Relaxed structures: NbRh2Pt

In NbRh2Pt, one Nb atom in 8 was replaced by Ti, V or Ta. All runs used one cell of 32 atoms, in which the atoms and the lattice relaxed.

NbRh2Pt (P4/mmm), relaxed in PBEsol:
{"group": "P4/mmm", "cell": {"a": 3.908, "c": 3.818}, "sites": [["Nb", "1a", 0, 0, 0], ["Pt", "1c", 0.5, 0.5, 0], ["Rh", "2e", 0, 0.5, 0.5]]}

NbRh2Pt (P4/mmm), relaxed in HSE06:
{"group": "P4/mmm", "cell": {"a": 3.913, "c": 3.81}, "sites": [["Nb", "1a", 0, 0, 0], ["Pt", "1c", 0.5, 0.5, 0], ["Rh", "2e", 0, 0.5, 0.5]]}

Ti substituting for Nb in NbRh2Pt (P4/mmm), 1 in 8, relaxed in r2SCAN:
{"group": "I4/mmm", "cell": {"a": 7.846, "c": 15.329}, "sites": [["Nb", "2b", 0, 0, 0.5], ["Nb", "4c", 0, 0.5, 0], ["Nb", "4d", 0, 0.5, 0.25], ["Nb", "4e", 0, 0, 0.2495], ["Pt", "8f", 0.25, 0.25, 0.25], ["Pt", "8h", 0.249, 0.249, 0], ["Rh", "16n", 0, 0.2498, 0.125], ["Rh", "16n", 0, 0.2498, 0.3753], ["Ti", "2a", 0, 0, 0]]}

Ti substituting for Nb in NbRh2Pt (P4/mmm), 1 in 8, relaxed in PBEsol:
{"group": "I4/mmm", "cell": {"a": 7.801, "c": 15.254}, "sites": [["Nb", "2b", 0, 0, 0.5], ["Nb", "4c", 0, 0.5, 0], ["Nb", "4d", 0, 0.5, 0.25], ["Nb", "4e", 0, 0, 0.2496], ["Pt", "8f", 0.25, 0.25, 0.25], ["Pt", "8h", 0.2491, 0.2491, 0], ["Rh", "16n", 0, 0.2498, 0.125], ["Rh", "16n", 0, 0.2499, 0.3752], ["Ti", "2a", 0, 0, 0]]}

Ti substituting for Nb in NbRh2Pt (P4/mmm), 1 in 8, relaxed in HSE06:
{"group": "I4/mmm", "cell": {"a": 7.812, "c": 15.231}, "sites": [["Nb", "2b", 0, 0, 0.5], ["Nb", "4c", 0, 0.5, 0], ["Nb", "4d", 0, 0.5, 0.25], ["Nb", "4e", 0, 0, 0.2495], ["Pt", "8f", 0.25, 0.25, 0.25], ["Pt", "8h", 0.2492, 0.2492, 0], ["Rh", "16n", 0, 0.2498, 0.3752], ["Rh", "16n", 0, 0.25, 0.125], ["Ti", "2a", 0, 0, 0]]}

V substituting for Nb in NbRh2Pt (P4/mmm), 1 in 8, relaxed in r2SCAN:
{"group": "I4/mmm", "cell": {"a": 7.837, "c": 15.316}, "sites": [["Nb", "2b", 0, 0, 0.5], ["Nb", "4c", 0, 0.5, 0], ["Nb", "4d", 0, 0.5, 0.25], ["Nb", "4e", 0, 0, 0.2506], ["Pt", "8f", 0.25, 0.25, 0.25], ["Pt", "8h", 0.2473, 0.2473, 0], ["Rh", "16n", 0, 0.247, 0.124], ["Rh", "16n", 0, 0.2504, 0.3755], ["V", "2a", 0, 0, 0]]}

V substituting for Nb in NbRh2Pt (P4/mmm), 1 in 8, relaxed in PBEsol:
{"group": "I4/mmm", "cell": {"a": 7.792, "c": 15.242}, "sites": [["Nb", "2b", 0, 0, 0.5], ["Nb", "4c", 0, 0.5, 0], ["Nb", "4d", 0, 0.5, 0.25], ["Nb", "4e", 0, 0, 0.2506], ["Pt", "8f", 0.25, 0.25, 0.25], ["Pt", "8h", 0.2473, 0.2473, 0], ["Rh", "16n", 0, 0.2471, 0.124], ["Rh", "16n", 0, 0.2505, 0.3754], ["V", "2a", 0, 0, 0]]}

V substituting for Nb in NbRh2Pt (P4/mmm), 1 in 8, relaxed in HSE06:
{"group": "I4/mmm", "cell": {"a": 7.803, "c": 15.213}, "sites": [["Nb", "2b", 0, 0, 0.5], ["Nb", "4c", 0, 0.5, 0], ["Nb", "4d", 0, 0.5, 0.25], ["Nb", "4e", 0, 0, 0.2506], ["Pt", "8f", 0.25, 0.25, 0.25], ["Pt", "8h", 0.2473, 0.2473, 0], ["Rh", "16n", 0, 0.2469, 0.1241], ["Rh", "16n", 0, 0.2503, 0.3755], ["V", "2a", 0, 0, 0]]}

Ta substituting for Nb in NbRh2Pt (P4/mmm), 1 in 8, relaxed in r2SCAN:
{"group": "I4/mmm", "cell": {"a": 7.859, "c": 15.346}, "sites": [["Nb", "2b", 0, 0, 0.5], ["Nb", "4c", 0, 0.5, 0], ["Nb", "4d", 0, 0.5, 0.25], ["Nb", "4e", 0, 0, 0.2503], ["Pt", "8f", 0.25, 0.25, 0.25], ["Pt", "8h", 0.2497, 0.2497, 0], ["Rh", "16n", 0, 0.2498, 0.125], ["Rh", "16n", 0, 0.2501, 0.3751], ["Ta", "2a", 0, 0, 0]]}

Ta substituting for Nb in NbRh2Pt (P4/mmm), 1 in 8, relaxed in PBEsol:
{"group": "I4/mmm", "cell": {"a": 7.816, "c": 15.27}, "sites": [["Nb", "2b", 0, 0, 0.5], ["Nb", "4c", 0, 0.5, 0], ["Nb", "4d", 0, 0.5, 0.25], ["Nb", "4e", 0, 0, 0.2503], ["Pt", "8f", 0.25, 0.25, 0.25], ["Pt", "8h", 0.2499, 0.2499, 0], ["Rh", "16n", 0, 0.25, 0.125], ["Rh", "16n", 0, 0.2501, 0.3751], ["Ta", "2a", 0, 0, 0]]}

Ta substituting for Nb in NbRh2Pt (P4/mmm), 1 in 8, relaxed in HSE06:
{"group": "I4/mmm", "cell": {"a": 7.827, "c": 15.245}, "sites": [["Nb", "2b", 0, 0, 0.5], ["Nb", "4c", 0, 0.5, 0], ["Nb", "4d", 0, 0.5, 0.25], ["Nb", "4e", 0, 0, 0.2503], ["Pt", "8f", 0.25, 0.25, 0.25], ["Pt", "8h", 0.2499, 0.2499, 0], ["Rh", "16n", 0, 0.2501, 0.1251], ["Rh", "16n", 0, 0.2501, 0.375], ["Ta", "2a", 0, 0, 0]]}
